Relaxed structures: Mg3YSc3

The outermost plane of Mg on both faces of a (0001) film of Mg3YSc3 was replaced by Zn, Cd or In. The film has 35 atoms in its cell. They relaxed, at the in-plane lattice that an earlier step gave it.

A (0001) film of Mg3YSc3, about 13 Å thick (on the ordered crystal's own axes), relaxed in PBEsol:
35
Lattice="8.6653 0 0 -4.3327 7.5044 0 0 0 23.4507" pbc="T T F"
Y 0 5.003 6.374
Mg 4.976 0.681 6.479
Mg 2.435 2.854 6.479
Mg 5.587 3.969 6.479
Sc -0.634 1.74 6.599
Sc 3.143 6.085 6.599
Sc -2.509 7.184 6.599
Sc 6.825 0.257 9.115
Sc 1.143 1.465 9.115
Y 4.333 2.501 9.094
Mg -1.229 3.544 9.075
Mg 1.878 4.668 9.075
Sc 5.031 5.782 9.115
Mg -0.649 6.797 9.075
Mg 4.959 0.669 11.725
Sc -0.705 1.712 11.725
Mg 2.433 2.876 11.725
Mg 5.607 3.96 11.725
Y 0 5.003 11.725
Sc 3.203 6.038 11.725
Sc -2.498 7.259 11.725
Sc 6.825 0.257 14.335
Sc 1.143 1.465 14.335
Sc 5.031 5.782 14.335
Y 4.333 2.501 14.357
Mg -1.229 3.544 14.376
Mg 1.878 4.668 14.376
Mg -0.649 6.797 14.376
Sc -0.634 1.74 16.852
Sc 3.143 6.085 16.852
Sc -2.509 7.184 16.852
Mg 4.976 0.681 16.971
Mg 2.435 2.854 16.971
Mg 5.587 3.969 16.971
Y 0 5.003 17.077

A (0001) film of Mg3YSc3, about 13 Å thick (on the ordered crystal's own axes), relaxed in r2SCAN:
35
Lattice="8.6653 0 0 -4.3327 7.5044 0 0 0 23.4507" pbc="T T F"
Y 0 5.003 6.287
Mg 4.956 0.685 6.407
Mg 2.448 2.87 6.407
Mg 5.594 3.95 6.407
Sc -0.642 1.736 6.474
Sc 3.15 6.081 6.474
Sc -2.508 7.192 6.474
Mg -1.227 3.55 9.028
Mg 1.871 4.667 9.028
Mg -0.645 6.792 9.028
Sc 6.815 0.251 9.066
Sc 1.143 1.477 9.066
Y 4.333 2.501 9.064
Sc 5.04 5.776 9.066
Mg 4.962 0.674 11.725
Sc -0.718 1.718 11.725
Mg 2.435 2.87 11.725
Mg 5.6 3.961 11.725
Y 0 5.003 11.725
Sc 3.203 6.023 11.725
Sc -2.485 7.267 11.725
Sc 6.815 0.251 14.384
Sc 1.143 1.477 14.384
Y 4.333 2.501 14.387
Mg -1.227 3.55 14.423
Mg 1.871 4.667 14.423
Sc 5.04 5.776 14.384
Mg -0.645 6.792 14.423
Mg 4.956 0.685 17.044
Sc -0.642 1.736 16.976
Mg 2.448 2.87 17.044
Mg 5.594 3.95 17.044
Sc 3.15 6.081 16.976
Sc -2.508 7.192 16.976
Y 0 5.003 17.163

A (0001) film of Mg3YSc3, about 13 Å thick (on the ordered crystal's own axes), with Zn for the outermost Mg, relaxed in PBEsol:
35
Lattice="8.6653 0 0 -4.3327 7.5044 0 0 0 23.7033" pbc="T T F"
Y 0 5.003 6.468
Sc 2.067 0.02 6.839
Sc 7.614 1.78 6.839
Sc 3.316 5.704 6.839
Zn 5.315 0.08 7.054
Zn 1.744 2.862 7.054
Zn 5.939 4.563 7.054
Y 4.333 2.501 8.572
Sc 6.819 0.173 9.295
Sc 1.073 1.513 9.295
Mg -1.248 3.552 9.269
Mg 1.88 4.647 9.269
Sc 5.106 5.819 9.295
Mg -0.632 6.809 9.269
Mg 4.93 0.771 11.852
Sc -0.661 1.741 11.852
Mg 2.535 2.849 11.852
Mg 5.533 3.884 11.852
Y 0 5.003 11.852
Sc 3.156 6.062 11.852
Sc -2.495 7.206 11.852
Sc 6.819 0.173 14.408
Sc 1.073 1.513 14.408
Mg -1.248 3.552 14.435
Mg 1.88 4.647 14.435
Sc 5.106 5.819 14.408
Mg -0.632 6.809 14.435
Y 4.333 2.501 15.132
Zn 5.315 0.08 16.65
Zn 1.744 2.862 16.65
Zn 5.939 4.563 16.65
Sc 2.067 0.02 16.865
Sc 7.614 1.78 16.865
Sc 3.316 5.704 16.865
Y 0 5.003 17.236

A (0001) film of Mg3YSc3, about 13 Å thick (on the ordered crystal's own axes), with Zn for the outermost Mg, relaxed in r2SCAN:
35
Lattice="8.6653 0 0 -4.3327 7.5044 0 0 0 23.7033" pbc="T T F"
Y 0 5.003 6.379
Sc 2.128 0.052 6.757
Sc 7.556 1.817 6.757
Sc 3.314 5.635 6.757
Zn 5.301 0.08 6.978
Zn 1.752 2.873 6.978
Zn 5.945 4.551 6.978
Y 4.333 2.501 8.55
Sc 6.808 0.161 9.236
Sc 1.068 1.528 9.236
Mg -1.244 3.566 9.231
Mg 1.866 4.644 9.231
Sc 5.122 5.815 9.236
Mg -0.622 6.798 9.231
Mg 4.931 0.769 11.852
Sc -0.675 1.742 11.852
Mg 2.533 2.849 11.852
Mg 5.534 3.886 11.852
Y 0 5.003 11.852
Sc 3.161 6.049 11.852
Sc -2.487 7.218 11.852
Sc 6.808 0.161 14.467
Sc 1.068 1.528 14.467
Mg -1.244 3.566 14.472
Mg 1.866 4.644 14.472
Sc 5.122 5.815 14.467
Mg -0.622 6.798 14.472
Y 4.333 2.501 15.153
Zn 5.301 0.08 16.726
Zn 1.752 2.873 16.726
Zn 5.945 4.551 16.726
Sc 2.128 0.052 16.946
Sc 7.556 1.817 16.946
Sc 3.314 5.635 16.946
Y 0 5.003 17.324

A (0001) film of Mg3YSc3, about 13 Å thick (on the ordered crystal's own axes), with Cd for the outermost Mg, relaxed in PBEsol:
35
Lattice="8.6653 0 0 -4.3327 7.5044 0 0 0 23.7033" pbc="T T F"
Y 0 5.003 6.488
Sc -0.83 1.754 6.75
Sc 3.228 5.908 6.75
Sc -2.398 7.346 6.75
Cd 5.111 0.407 6.787
Cd 2.13 2.875 6.787
Cd 5.757 4.223 6.787
Y 4.333 2.501 8.962
Mg -1.23 3.546 9.245
Mg 1.877 4.667 9.245
Mg -0.647 6.797 9.245
Sc 6.829 0.209 9.266
Sc 1.099 1.485 9.266
Sc 5.069 5.81 9.266
Mg 4.953 0.719 11.852
Sc -0.691 1.718 11.852
Mg 2.479 2.855 11.852
Mg 5.566 3.93 11.852
Y 0 5.003 11.852
Sc 3.19 6.047 11.852
Sc -2.499 7.244 11.852
Sc 6.829 0.209 14.437
Sc 1.099 1.485 14.437
Sc 5.069 5.81 14.437
Mg -1.23 3.546 14.458
Mg 1.877 4.667 14.458
Mg -0.647 6.797 14.458
Y 4.333 2.501 14.741
Cd 5.111 0.407 16.916
Cd 2.13 2.875 16.916
Cd 5.757 4.223 16.916
Sc -0.83 1.754 16.954
Sc 3.228 5.908 16.954
Sc -2.398 7.346 16.954
Y 0 5.003 17.215

A (0001) film of Mg3YSc3, about 13 Å thick (on the ordered crystal's own axes), with Cd for the outermost Mg, relaxed in r2SCAN:
35
Lattice="8.6653 0 0 -4.3327 7.5044 0 0 0 23.7033" pbc="T T F"
Y 0 5.003 6.403
Sc -0.846 1.753 6.644
Sc 3.237 5.895 6.644
Sc -2.391 7.36 6.644
Cd 5.087 0.416 6.705
Cd 2.15 2.89 6.705
Cd 5.761 4.198 6.705
Y 4.333 2.501 8.948
Sc 6.818 0.205 9.22
Sc 1.102 1.497 9.22
Mg -1.226 3.553 9.203
Mg 1.869 4.666 9.203
Sc 5.079 5.802 9.22
Mg -0.643 6.79 9.203
Mg 4.956 0.719 11.852
Sc -0.704 1.724 11.852
Mg 2.477 2.853 11.852
Mg 5.565 3.932 11.852
Y 0 5.003 11.852
Sc 3.192 6.033 11.852
Sc -2.488 7.252 11.852
Sc 6.818 0.205 14.483
Sc 1.102 1.497 14.483
Mg -1.226 3.553 14.5
Mg 1.869 4.666 14.5
Sc 5.079 5.802 14.483
Mg -0.643 6.79 14.5
Y 4.333 2.501 14.756
Cd 5.087 0.416 16.999
Cd 2.15 2.89 16.999
Cd 5.761 4.198 16.999
Sc -0.846 1.753 17.059
Sc 3.237 5.895 17.059
Sc -2.391 7.36 17.059
Y 0 5.003 17.3

A (0001) film of Mg3YSc3, about 13 Å thick (on the ordered crystal's own axes), with In for the outermost Mg, relaxed in PBEsol:
35
Lattice="8.6653 0 0 -4.3327 7.5044 0 0 0 23.7033" pbc="T T F"
Y 0 5.003 6.462
In 5.116 0.382 6.775
Sc -0.921 1.782 6.756
In 2.105 2.883 6.775
In 5.777 4.24 6.775
Sc 3.25 5.816 6.756
Sc -2.329 7.411 6.756
Y 4.333 2.501 8.979
Sc 6.824 0.179 9.259
Sc 1.076 1.505 9.259
Mg -1.228 3.556 9.251
Mg 1.867 4.663 9.251
Sc 5.098 5.82 9.259
Mg -0.639 6.79 9.251
Mg 4.964 0.706 11.852
Sc -0.708 1.714 11.852
Mg 2.462 2.853 11.852
Mg 5.572 3.946 11.852
Y 0 5.003 11.852
Sc 3.202 6.034 11.852
Sc -2.494 7.261 11.852
Sc 6.824 0.179 14.445
Sc 1.076 1.505 14.445
Sc 5.098 5.82 14.445
Mg -1.228 3.556 14.452
Mg 1.867 4.663 14.452
Mg -0.639 6.79 14.452
Y 4.333 2.501 14.724
In 5.116 0.382 16.928
Sc -0.921 1.782 16.947
In 2.105 2.883 16.928
In 5.777 4.24 16.928
Sc 3.25 5.816 16.947
Sc -2.329 7.411 16.947
Y 0 5.003 17.242

A (0001) film of Mg3YSc3, about 13 Å thick (on the ordered crystal's own axes), with In for the outermost Mg, relaxed in r2SCAN:
35
Lattice="8.6653 0 0 -4.3327 7.5044 0 0 0 23.7033" pbc="T T F"
Y 0 5.003 6.332
In 5.117 0.356 6.715
Sc -0.961 1.79 6.695
In 2.082 2.895 6.715
In 5.799 4.254 6.715
Sc 3.263 5.777 6.695
Sc -2.302 7.442 6.695
Y 4.333 2.501 8.932
Sc 6.813 0.166 9.225
Sc 1.07 1.521 9.225
Mg -1.221 3.571 9.212
Mg 1.851 4.661 9.212
Sc 5.115 5.817 9.225
Mg -0.629 6.777 9.212
Mg 4.959 0.715 11.852
Sc -0.72 1.718 11.852
Mg 2.472 2.852 11.852
Mg 5.567 3.937 11.852
Y 0 5.003 11.852
Sc 3.205 6.022 11.852
Sc -2.485 7.269 11.852
Sc 6.813 0.166 14.478
Sc 1.07 1.521 14.478
Mg -1.221 3.571 14.491
Mg 1.851 4.661 14.491
Sc 5.115 5.817 14.478
Mg -0.629 6.777 14.491
Y 4.333 2.501 14.772
In 5.117 0.356 16.988
Sc -0.961 1.79 17.008
In 2.082 2.895 16.988
In 5.799 4.254 16.988
Sc 3.263 5.777 17.008
Sc -2.302 7.442 17.008
Y 0 5.003 17.371
